Relaxed structures: AuSn

In AuSn, every Au atom was replaced by Cu, Pd or Ag. Each began in the structure of AuSn, and the atoms and the lattice relaxed within its symmetry.

CuSn (P63/mmc), relaxed in LAK (VASP):
{"group": "P6_3/mmc", "cell": {"a": 4.223, "c": 5.12}, "sites": [["Cu", "2a", 0, 0, 0], ["Sn", "2c", "1/3", "2/3", 0.25]]}

PdSn (P63/mmc), relaxed in r2SCAN (VASP) (doubtful):
{"group": "P6_3/mmc", "cell": {"a": 4.088, "c": 5.58}, "sites": [["Pd", "2a", 0, 0, 0], ["Sn", "2c", "1/3", "2/3", 0.25]]}

PdSn (P63/mmc), relaxed in LAK (VASP):
{"group": "P6_3/mmc", "cell": {"a": 4.147, "c": 5.793}, "sites": [["Pd", "2a", 0, 0, 0], ["Sn", "2c", "1/3", "2/3", 0.25]]}

AgSn (P63/mmc), unstable to distortion according to a learned potential, relaxed in WC (GPAW):
{"group": "P6_3/mmc", "cell": {"a": 4.339, "c": 5.526}, "sites": [["Ag", "2a", 0, 0, 0], ["Sn", "2c", "1/3", "2/3", 0.25]]}

AgSn (P63/mmc), unstable to distortion according to a learned potential, relaxed in LAK (VASP):
{"group": "P6_3/mmc", "cell": {"a": 4.537, "c": 5.81}, "sites": [["Ag", "2a", 0, 0, 0], ["Sn", "2c", "1/3", "2/3", 0.25]]}

CuSn (P63/mmc), held on the lattice of AuSn, relaxed in r2SCAN (VASP):
{"group": "P6_3/mmc", "cell": {"a": 4.358, "c": 5.599}, "sites": [["Cu", "2a", 0, 0, 0], ["Sn", "2c", "1/3", "2/3", 0.25]]}

CuSn (P63/mmc), held on the lattice of AuSn, relaxed in LAK (VASP):
{"group": "P6_3/mmc", "cell": {"a": 4.46, "c": 5.798}, "sites": [["Cu", "2a", 0, 0, 0], ["Sn", "2c", "1/3", "2/3", 0.25]]}
